Relaxed structures: Hf3CuC

Films of Hf3CuC with (110) faces were cut to different thicknesses. Each has the bulk's composition, and bare surfaces. Indices refer to the conventional cell of the ordered crystal (Cmcm). The in-plane lattice was held at the bulk's, and all atoms relaxed.

Hf3CuC (Cmcm), relaxed in PBEsol:
{"group": "Cmcm", "cell": {"a": 3.294, "b": 11.112, "c": 8.76}, "sites": [["C", "4a", 0, 0, 0], ["Cu", "4c", 0, 0.2499, 0.25], ["Hf", "4c", 0, 0.0593, 0.75], ["Hf", "8f", 0, 0.3697, 0.5578]]}

The (110) surface of Hf3CuC (Cmcm), 6.3 Å film, relaxed in r2SCAN:
20
Lattice="8.8162 0 0 0 5.8465 0 0 0 18.4932" pbc="T T F"
Hf 4.843 4.988 6.636
Hf 8.382 4.988 6.636
Cu 2.204 3.786 6.808
Hf 6.612 1.529 7.568
C 0.007 0.892 7.655
C 4.401 0.892 7.655
Hf 2.204 0.283 8.007
Cu 6.612 4.09 8.22
Hf 0.521 2.82 8.748
Hf 3.887 2.82 8.748
Hf 4.929 0.013 9.745
Hf 8.295 0.013 9.745
Cu 2.204 4.59 10.274
Hf 6.612 2.55 10.486
C 4.415 1.941 10.838
C 8.809 1.941 10.838
Hf 2.204 1.304 10.926
Cu 6.612 4.894 11.685
Hf 0.435 3.692 11.858
Hf 3.973 3.692 11.858

The (110) surface of Hf3CuC (Cmcm), 6.3 Å film, relaxed in PBEsol:
20
Lattice="8.7601 0 0 0 5.7947 0 0 0 18.4932" pbc="T T F"
Hf 4.8 4.911 6.667
Hf 8.34 4.911 6.667
Cu 2.19 3.704 6.832
Hf 6.57 1.503 7.588
C 0.005 0.888 7.662
C 4.375 0.888 7.662
Hf 2.19 0.294 8.007
Cu 6.57 4.057 8.255
Hf 0.507 2.804 8.759
Hf 3.873 2.804 8.759
Hf 4.888 0.004 9.734
Hf 8.253 0.004 9.734
Cu 2.19 4.546 10.239
Hf 6.57 2.514 10.486
C 4.385 1.92 10.831
C 8.755 1.92 10.831
Hf 2.19 1.305 10.905
Cu 6.57 4.899 11.661
Hf 0.42 3.692 11.826
Hf 3.96 3.692 11.826

The (110) surface of Hf3CuC (Cmcm), 9.5 Å film, relaxed in r2SCAN:
30
Lattice="8.8162 0 0 0 5.8465 0 0 0 21.6512" pbc="T T F"
Hf 4.835 4.954 6.638
Hf 8.39 4.954 6.638
Cu 2.204 3.832 6.891
Hf 6.612 1.524 7.525
C 4.424 0.902 7.617
C 8.801 0.902 7.617
Hf 2.204 0.374 7.899
Cu 6.612 4.069 8.256
Hf 0.495 2.788 8.816
Hf 3.914 2.788 8.816
Hf 4.937 5.845 9.698
Hf 8.287 5.845 9.698
Cu 2.204 4.568 9.989
Hf 6.612 2.551 10.615
C 0 1.889 10.826
C 4.408 1.889 10.826
Hf 2.204 1.227 11.037
Cu 6.612 5.057 11.662
Hf 0.529 3.779 11.953
Hf 3.879 3.779 11.953
Hf 4.903 0.99 12.835
Hf 8.322 0.99 12.835
Cu 2.204 5.556 13.395
Hf 6.612 3.403 13.753
C 0.015 2.876 14.034
C 4.393 2.876 14.034
Hf 2.204 2.254 14.127
Cu 6.612 5.793 14.76
Hf 0.426 4.671 15.013
Hf 3.982 4.671 15.013

The (110) surface of Hf3CuC (Cmcm), 9.5 Å film, relaxed in PBEsol:
30
Lattice="8.7601 0 0 0 5.7947 0 0 0 21.6512" pbc="T T F"
Hf 4.79 4.876 6.682
Hf 8.351 4.876 6.682
Cu 2.19 3.728 6.922
C 4.393 0.889 7.638
C 8.747 0.889 7.638
Hf 6.57 1.492 7.558
Hf 2.19 0.363 7.923
Cu 6.57 4.037 8.3
Hf 0.478 2.767 8.827
Hf 3.902 2.767 8.827
Hf 4.89 5.786 9.706
Hf 8.251 5.786 9.706
Cu 2.19 4.524 10.006
Hf 6.57 2.511 10.619
C 0 1.872 10.826
C 4.38 1.872 10.826
Hf 2.19 1.234 11.032
Cu 6.57 5.015 11.645
Hf 0.51 3.753 11.945
Hf 3.871 3.753 11.945
Hf 4.858 0.978 12.825
Hf 8.282 0.978 12.825
Cu 2.19 5.502 13.351
Hf 6.57 3.381 13.728
C 0.013 2.855 14.013
C 4.367 2.855 14.013
Hf 2.19 2.252 14.093
Cu 6.57 0.016 14.729
Hf 0.41 4.663 14.97
Hf 3.97 4.663 14.97

The (110) surface of Hf3CuC (Cmcm), 12.6 Å film, relaxed in r2SCAN:
40
Lattice="8.8162 0 0 0 5.8465 0 0 0 24.8092" pbc="T T F"
Hf 4.831 4.959 6.625
Hf 8.393 4.959 6.625
Cu 2.204 3.817 6.88
Hf 6.612 1.518 7.523
C 4.417 0.898 7.605
C 8.807 0.898 7.605
Hf 2.204 0.36 7.916
Cu 6.612 4.067 8.231
Hf 0.489 2.794 8.799
Hf 3.919 2.794 8.799
Hf 4.933 5.835 9.687
Hf 8.291 5.835 9.687
Cu 2.204 4.563 10.037
Hf 6.612 2.538 10.569
C 4.415 1.888 10.817
C 8.81 1.888 10.817
Hf 2.204 1.249 10.972
Cu 6.612 5.058 11.658
Hf 0.509 3.743 11.987
Hf 3.899 3.743 11.987
Hf 4.917 0.98 12.822
Hf 8.307 0.98 12.822
Cu 2.204 5.51 13.152
Hf 6.612 3.473 13.837
C 0.007 2.834 13.992
C 4.402 2.834 13.992
Hf 2.204 2.184 14.24
Cu 6.612 0.159 14.772
Hf 0.525 4.734 15.122
Hf 3.883 4.734 15.122
Hf 4.898 1.928 16.01
Hf 8.327 1.928 16.01
Cu 2.204 0.655 16.579
Hf 6.612 4.362 16.893
C 0.009 3.824 17.204
C 4.399 3.824 17.204
Hf 2.204 3.205 17.286
Cu 6.612 0.905 17.93
Hf 0.423 5.609 18.184
Hf 3.985 5.609 18.184

The (110) surface of Hf3CuC (Cmcm), 12.6 Å film, relaxed in PBEsol:
40
Lattice="8.7601 0 0 0 5.7947 0 0 0 24.8092" pbc="T T F"
Hf 4.79 4.879 6.681
Hf 8.35 4.879 6.681
Cu 2.19 3.724 6.913
C 4.389 0.887 7.639
C 8.751 0.887 7.639
Hf 6.57 1.491 7.571
Hf 2.19 0.348 7.949
Cu 6.57 4.031 8.291
Hf 0.479 2.774 8.82
Hf 3.901 2.774 8.82
Hf 4.891 5.775 9.708
Hf 8.249 5.775 9.708
Cu 2.19 4.519 10.061
Hf 6.57 2.501 10.587
C 4.385 1.871 10.827
C 8.755 1.871 10.827
Hf 2.19 1.249 10.979
Cu 6.57 5.01 11.664
Hf 0.496 3.717 11.989
Hf 3.884 3.717 11.989
Hf 4.876 0.963 12.82
Hf 8.264 0.963 12.82
Cu 2.19 5.465 13.145
Hf 6.57 3.432 13.83
C 0.005 2.809 13.982
C 4.375 2.809 13.982
Hf 2.19 2.179 14.222
Cu 6.57 0.161 14.748
Hf 0.511 4.7 15.102
Hf 3.869 4.7 15.102
Hf 4.859 1.906 15.989
Hf 8.281 1.906 15.989
Cu 2.19 0.649 16.519
Hf 6.57 4.332 16.86
Hf 2.19 3.189 17.238
C 0.009 3.793 17.17
C 4.371 3.793 17.17
Cu 6.57 0.956 17.896
Hf 0.41 5.596 18.128
Hf 3.97 5.596 18.128
